Relaxed structures: Li3NbS4

Biaxial strain was applied to Li3NbS4 in the (001) plane. Positive strain is tensile. Indices refer to the conventional cell of the ordered crystal (P-43m). The atoms and the rest of the lattice relaxed, so that the only stress is the imposed one.

Li3NbS4 (P-43m), relaxed in optB88-vdW (CP2K):
{"group": "P-43m", "cell": {"a": 5.991}, "sites": [["Li", "3d", 0, 0, 0.5], ["Nb", "1a", 0, 0, 0], ["S", "4e", 0.2207, 0.2207, 0.2207]]}

Li3NbS4 (P-43m), +0.75% biaxial strain in the (001) plane, relaxed in PBEsol (VASP):
{"group": "P-42m", "cell": {"a": 6.056, "c": 6.007}, "sites": [["Li", "1c", 0, 0, 0.5], ["Li", "2e", 0, 0.5, 0], ["Nb", "1a", 0, 0, 0], ["S", "4n", 0.2162, 0.2162, 0.2173]]}

Li3NbS4 (P-43m), +0.75% biaxial strain in the (001) plane, relaxed in optB88-vdW (CP2K):
{"group": "P-42m", "cell": {"a": 6.036, "c": 5.987}, "sites": [["Li", "1c", 0, 0, 0.5], ["Li", "2e", 0, 0.5, 0], ["Nb", "1a", 0, 0, 0], ["S", "4n", 0.2193, 0.2193, 0.2203]]}

Li3NbS4 (P-43m), +1.5% biaxial strain in the (001) plane, relaxed in PBEsol (VASP):
{"group": "P-42m", "cell": {"a": 6.101, "c": 6.003}, "sites": [["Li", "1c", 0, 0, 0.5], ["Li", "2e", 0, 0.5, 0], ["Nb", "1a", 0, 0, 0], ["S", "4n", 0.2149, 0.2149, 0.217]]}

Li3NbS4 (P-43m), +1.5% biaxial strain in the (001) plane, relaxed in optB88-vdW (CP2K):
{"group": "P-42m", "cell": {"a": 6.081, "c": 5.984}, "sites": [["Li", "1c", 0, 0, 0.5], ["Li", "2e", 0, 0.5, 0], ["Nb", "1a", 0, 0, 0], ["S", "4n", 0.218, 0.218, 0.22]]}

Li3NbS4 (P-43m), +2.25% biaxial strain in the (001) plane, relaxed in PBEsol (VASP):
{"group": "P-42m", "cell": {"a": 6.146, "c": 5.999}, "sites": [["Li", "1c", 0, 0, 0.5], ["Li", "2e", 0, 0.5, 0], ["Nb", "1a", 0, 0, 0], ["S", "4n", 0.2136, 0.2136, 0.2168]]}

Li3NbS4 (P-43m), +2.25% biaxial strain in the (001) plane, relaxed in PBE (ABINIT):
{"group": "P-42m", "cell": {"a": 6.237, "c": 6.085}, "sites": [["Li", "1c", 0, 0, 0.5], ["Li", "2e", 0, 0.5, 0], ["Nb", "1a", 0, 0, 0], ["S", "4n", 0.2116, 0.2116, 0.2153]]}

Li3NbS4 (P-43m), +2.25% biaxial strain in the (001) plane, relaxed in r2SCAN (GPAW):
{"group": "P-42m", "cell": {"a": 6.21, "c": 6.062}, "sites": [["Li", "1c", 0, 0, 0.5], ["Li", "2e", 0, 0.5, 0], ["Nb", "1a", 0, 0, 0], ["S", "4n", 0.2117, 0.2117, 0.2149]]}

Li3NbS4 (P-43m), +2.25% biaxial strain in the (001) plane, relaxed in optB88-vdW (CP2K):
{"group": "P-42m", "cell": {"a": 6.126, "c": 5.98}, "sites": [["Li", "1c", 0, 0, 0.5], ["Li", "2e", 0, 0.5, 0], ["Nb", "1a", 0, 0, 0], ["S", "4n", 0.2166, 0.2166, 0.2197]]}

Li3NbS4 (P-43m), +2.25% biaxial strain in the (001) plane, other dimensions held, relaxed in PBEsol (VASP):
{"group": "P-42m", "cell": {"a": 6.146, "c": 6.011}, "sites": [["Li", "1c", 0, 0, 0.5], ["Li", "2e", 0, 0.5, 0], ["Nb", "1a", 0, 0, 0], ["S", "4n", 0.2135, 0.2135, 0.2165]]}

Li3NbS4 (P-43m), +2.25% biaxial strain in the (001) plane, other dimensions held, relaxed in optB88-vdW (CP2K):
{"group": "P-42m", "cell": {"a": 6.126, "c": 5.991}, "sites": [["Li", "1c", 0, 0, 0.5], ["Li", "2e", 0, 0.5, 0], ["Nb", "1a", 0, 0, 0], ["S", "4n", 0.2166, 0.2166, 0.2195]]}
